Relaxed structures: KAu2PSe4

In KAu2PSe4, every Au atom was replaced by Cu, Ag or Hg. Each began in the structure of KAu2PSe4, and the atoms and the lattice relaxed within its symmetry.

KCu2PSe4 (I222), unstable to distortion according to a learned potential, relaxed in PBEsol (VASP):
{"group": "I222", "cell": {"a": 6.291, "b": 7.406, "c": 8.258}, "sites": [["Cu", "4j", 0, 0.5, 0.1605], ["K", "2a", 0, 0, 0], ["P", "2c", 0, 0, 0.5], ["Se", "8k", 0.2028, 0.1786, 0.3443]]}

KCu2PSe4 (I222), unstable to distortion according to a learned potential, relaxed in HSE06 (VASP):
{"group": "I222", "cell": {"a": 6.319, "b": 7.805, "c": 8.564}, "sites": [["Cu", "4j", 0, 0.5, 0.159], ["K", "2a", 0, 0, 0], ["P", "2c", 0, 0, 0.5], ["Se", "8k", 0.1991, 0.1675, 0.3507]]}

KAg2PSe4 (I222), relaxed in PBEsol (VASP):
{"group": "I222", "cell": {"a": 6.836, "b": 7.053, "c": 8.339}, "sites": [["Ag", "4j", 0, 0.5, 0.1884], ["K", "2a", 0, 0, 0], ["P", "2c", 0, 0, 0.5], ["Se", "8k", 0.1855, 0.1896, 0.3491]]}

KHg2PSe4 (I222), unstable to distortion according to a learned potential, relaxed in PBEsol (VASP):
{"group": "I222", "cell": {"a": 6.381, "b": 8.02, "c": 8.434}, "sites": [["Hg", "4h", 0, 0.3306, 0.5], ["K", "2a", 0, 0, 0], ["P", "2d", 0, 0.5, 0], ["Se", "8k", 0.2019, 0.3476, 0.1599]]}

KHg2PSe4 (I222), unstable to distortion according to a learned potential, relaxed in HSE06 (VASP):
{"group": "I222", "cell": {"a": 6.442, "b": 8.039, "c": 8.784}, "sites": [["Hg", "4h", 0, 0.3304, 0.5], ["K", "2a", 0, 0, 0], ["P", "2d", 0, 0.5, 0], ["Se", "8k", 0.198, 0.3493, 0.1524]]}

KAg2PSe4 (I222), held on the lattice of KAu2PSe4, relaxed in r2SCAN (VASP):
{"group": "I222", "cell": {"a": 6.442, "b": 8.277, "c": 8.545}, "sites": [["Ag", "4j", 0, 0.5, 0.1803], ["K", "2a", 0, 0, 0], ["P", "2c", 0, 0, 0.5], ["Se", "8k", 0.1832, 0.1683, 0.3504]]}

KAg2PSe4 (I222), held on the lattice of KAu2PSe4, relaxed in PBEsol (VASP):
{"group": "I222", "cell": {"a": 6.419, "b": 7.868, "c": 8.512}, "sites": [["Ag", "4j", 0, 0.5, 0.1814], ["K", "2a", 0, 0, 0], ["P", "2c", 0, 0, 0.5], ["Se", "8k", 0.1847, 0.1774, 0.3488]]}

KAg2PSe4 (I222), held on the lattice of KAu2PSe4, relaxed in HSE06 (VASP):
{"group": "I222", "cell": {"a": 6.442, "b": 8.467, "c": 8.675}, "sites": [["Ag", "4j", 0, 0.5, 0.1804], ["K", "2a", 0, 0, 0], ["P", "2c", 0, 0, 0.5], ["Se", "8k", 0.1819, 0.1631, 0.3523]]}
